Relaxed structures: Sc5Si2Te

In Sc5Si2Te, one Te atom in 4 was replaced by P, Se or I. All runs used one cell of 32 atoms, in which the atoms and the lattice relaxed.

Sc5Si2Te (Fmmm), relaxed in r2SCAN:
{"group": "Fmmm", "cell": {"a": 10.156, "b": 10.158, "c": 12.857}, "sites": [["Sc", "8e", 0.25, 0.25, 0], ["Sc", "16m", 0, 0.1589, 0.3601], ["Sc", "16n", 0.1588, 0, 0.1398], ["Si", "8g", 0.1399, 0, 0.5], ["Si", "8h", 0, 0.1401, 0], ["Te", "8f", 0.25, 0.25, 0.25]]}

Sc5Si2Te (Fmmm), relaxed in PBEsol:
{"group": "Fmmm", "cell": {"a": 9.991, "b": 9.998, "c": 12.835}, "sites": [["Sc", "8e", 0.25, 0.25, 0], ["Sc", "16m", 0, 0.1622, 0.3597], ["Sc", "16n", 0.1621, 0, 0.1403], ["Si", "8g", 0.1345, 0, 0.5], ["Si", "8h", 0, 0.1347, 0], ["Te", "8f", 0.25, 0.25, 0.25]]}

Sc5Si2Te (Fmmm), relaxed in HSE06:
{"group": "Fmmm", "cell": {"a": 10.156, "b": 10.164, "c": 12.84}, "sites": [["Sc", "8e", 0.25, 0.25, 0], ["Sc", "16m", 0, 0.1569, 0.1399], ["Sc", "16n", 0.1572, 0, 0.3601], ["Si", "8g", 0.1439, 0, 0], ["Si", "8h", 0, 0.1438, 0.5], ["Te", "8f", 0.25, 0.25, 0.25]]}

P substituting for Te in Sc5Si2Te (Fmmm), 1 in 4, relaxed in r2SCAN:
{"group": "C222", "cell": {"a": 10.057, "b": 12.825, "c": 10.066}, "sites": [["P", "2a", 0, 0, 0], ["Sc", "4g", 0, 0.2545, 0], ["Sc", "4h", 0, 0.247, 0.5], ["Sc", "8l", 0.0856, 0.1074, 0.2379], ["Sc", "8l", 0.0906, 0.3909, 0.2511], ["Sc", "8l", 0.2376, 0.1055, 0.9131], ["Sc", "8l", 0.249, 0.3899, 0.5908], ["Si", "4k", 0.25, 0.25, 0.1126], ["Si", "4k", 0.25, 0.25, 0.3842], ["Si", "8l", 0.1147, 0.2516, 0.7515], ["Te", "2b", 0, 0.5, 0], ["Te", "2c", 0, 0.5, 0.5], ["Te", "2d", 0, 0, 0.5]]}

P substituting for Te in Sc5Si2Te (Fmmm), 1 in 4, relaxed in PBEsol:
{"group": "C222", "cell": {"a": 9.93, "b": 12.736, "c": 9.935}, "sites": [["P", "2a", 0, 0, 0], ["Sc", "4g", 0, 0.2553, 0], ["Sc", "4h", 0, 0.2472, 0.5], ["Sc", "8l", 0.0834, 0.1068, 0.2373], ["Sc", "8l", 0.089, 0.392, 0.2512], ["Sc", "8l", 0.2368, 0.105, 0.9156], ["Sc", "8l", 0.2491, 0.3902, 0.5881], ["Si", "4k", 0.25, 0.25, 0.1161], ["Si", "4k", 0.25, 0.25, 0.3808], ["Si", "8l", 0.1177, 0.2519, 0.7516], ["Te", "2b", 0, 0.5, 0], ["Te", "2c", 0, 0.5, 0.5], ["Te", "2d", 0, 0, 0.5]]}

P substituting for Te in Sc5Si2Te (Fmmm), 1 in 4, relaxed in HSE06:
{"group": "C222", "cell": {"a": 9.972, "b": 12.96, "c": 10.054}, "sites": [["P", "2a", 0, 0, 0], ["Sc", "4g", 0, 0.2639, 0], ["Sc", "4h", 0, 0.2432, 0.5], ["Sc", "8l", 0.0844, 0.1085, 0.2337], ["Sc", "8l", 0.091, 0.3902, 0.2546], ["Sc", "8l", 0.2322, 0.1052, 0.9126], ["Sc", "8l", 0.2471, 0.3915, 0.5942], ["Si", "4k", 0.25, 0.25, 0.1092], ["Si", "4k", 0.25, 0.25, 0.389], ["Si", "8l", 0.114, 0.2519, 0.752], ["Te", "2b", 0, 0.5, 0], ["Te", "2c", 0, 0.5, 0.5], ["Te", "2d", 0, 0, 0.5]]}

Se substituting for Te in Sc5Si2Te (Fmmm), 1 in 4, relaxed in r2SCAN:
{"group": "C222", "cell": {"a": 10.079, "b": 12.874, "c": 10.077}, "sites": [["Sc", "4g", 0, 0.2564, 0], ["Sc", "4h", 0, 0.2495, 0.5], ["Sc", "8l", 0.0873, 0.1091, 0.2439], ["Sc", "8l", 0.0917, 0.3913, 0.2504], ["Sc", "8l", 0.2427, 0.1076, 0.9118], ["Sc", "8l", 0.2495, 0.1103, 0.591], ["Se", "2a", 0, 0, 0], ["Si", "4k", 0.25, 0.25, 0.1117], ["Si", "4k", 0.25, 0.25, 0.3858], ["Si", "8l", 0.1128, 0.2513, 0.7515], ["Te", "2b", 0, 0.5, 0], ["Te", "2c", 0, 0.5, 0.5], ["Te", "2d", 0, 0, 0.5]]}

Se substituting for Te in Sc5Si2Te (Fmmm), 1 in 4, relaxed in PBEsol:
{"group": "C222", "cell": {"a": 9.927, "b": 12.842, "c": 9.926}, "sites": [["Sc", "4g", 0, 0.258, 0], ["Sc", "4h", 0, 0.2492, 0.5], ["Sc", "8l", 0.0842, 0.1088, 0.2425], ["Sc", "8l", 0.0896, 0.392, 0.251], ["Sc", "8l", 0.2409, 0.1071, 0.9147], ["Sc", "8l", 0.2496, 0.11, 0.5881], ["Se", "2a", 0, 0, 0], ["Si", "4k", 0.25, 0.25, 0.1158], ["Si", "4k", 0.25, 0.25, 0.3818], ["Si", "8l", 0.1168, 0.2517, 0.7515], ["Te", "2b", 0, 0.5, 0], ["Te", "2c", 0, 0.5, 0.5], ["Te", "2d", 0, 0, 0.5]]}

Se substituting for Te in Sc5Si2Te (Fmmm), 1 in 4, relaxed in HSE06:
{"group": "C222", "cell": {"a": 10.045, "b": 12.913, "c": 10.079}, "sites": [["Sc", "4g", 0, 0.2603, 0], ["Sc", "4h", 0, 0.2495, 0.5], ["Sc", "8l", 0.0873, 0.11, 0.2427], ["Sc", "8l", 0.0934, 0.3912, 0.2515], ["Sc", "8l", 0.24, 0.1076, 0.9104], ["Sc", "8l", 0.2494, 0.1098, 0.5934], ["Se", "2a", 0, 0, 0], ["Si", "4k", 0.25, 0.25, 0.1078], ["Si", "4k", 0.25, 0.25, 0.3903], ["Si", "8l", 0.1099, 0.2521, 0.7517], ["Te", "2b", 0, 0.5, 0], ["Te", "2c", 0, 0.5, 0.5], ["Te", "2d", 0, 0, 0.5]]}

I substituting for Te in Sc5Si2Te (Fmmm), 1 in 4, relaxed in r2SCAN:
{"group": "C222", "cell": {"a": 10.126, "b": 12.963, "c": 10.118}, "sites": [["I", "2a", 0, 0, 0], ["Sc", "4g", 0, 0.2544, 0], ["Sc", "4h", 0, 0.2517, 0.5], ["Sc", "8l", 0.0896, 0.1115, 0.2513], ["Sc", "8l", 0.0917, 0.3906, 0.2499], ["Sc", "8l", 0.2484, 0.1105, 0.5906], ["Sc", "8l", 0.2497, 0.1109, 0.9096], ["Si", "4k", 0.25, 0.25, 0.1107], ["Si", "4k", 0.25, 0.25, 0.3891], ["Si", "8l", 0.1103, 0.2507, 0.7504], ["Te", "2b", 0, 0.5, 0], ["Te", "2c", 0, 0.5, 0.5], ["Te", "2d", 0, 0, 0.5]]}

I substituting for Te in Sc5Si2Te (Fmmm), 1 in 4, relaxed in PBEsol:
{"group": "C222", "cell": {"a": 9.962, "b": 12.948, "c": 9.956}, "sites": [["I", "2a", 0, 0, 0], ["Sc", "4g", 0, 0.2543, 0], ["Sc", "4h", 0, 0.2512, 0.5], ["Sc", "8l", 0.0866, 0.111, 0.2506], ["Sc", "8l", 0.0884, 0.3907, 0.2502], ["Sc", "8l", 0.2489, 0.11, 0.5875], ["Sc", "8l", 0.2492, 0.1103, 0.9125], ["Si", "4k", 0.25, 0.25, 0.1155], ["Si", "4k", 0.25, 0.25, 0.3842], ["Si", "8l", 0.1155, 0.2507, 0.7503], ["Te", "2b", 0, 0.5, 0], ["Te", "2c", 0, 0.5, 0.5], ["Te", "2d", 0, 0, 0.5]]}

I substituting for Te in Sc5Si2Te (Fmmm), 1 in 4, relaxed in HSE06:
{"group": "C222", "cell": {"a": 10.127, "b": 12.938, "c": 10.127}, "sites": [["I", "2a", 0, 0, 0], ["Sc", "4g", 0, 0.2542, 0], ["Sc", "4h", 0, 0.2521, 0.5], ["Sc", "8l", 0.0913, 0.1114, 0.2512], ["Sc", "8l", 0.0934, 0.3907, 0.2497], ["Sc", "8l", 0.248, 0.1105, 0.5924], ["Sc", "8l", 0.2495, 0.1107, 0.9079], ["Si", "4k", 0.25, 0.25, 0.1067], ["Si", "4k", 0.25, 0.25, 0.3929], ["Si", "8l", 0.1065, 0.2509, 0.7501], ["Te", "2b", 0, 0.5, 0], ["Te", "2c", 0, 0.5, 0.5], ["Te", "2d", 0, 0, 0.5]]}
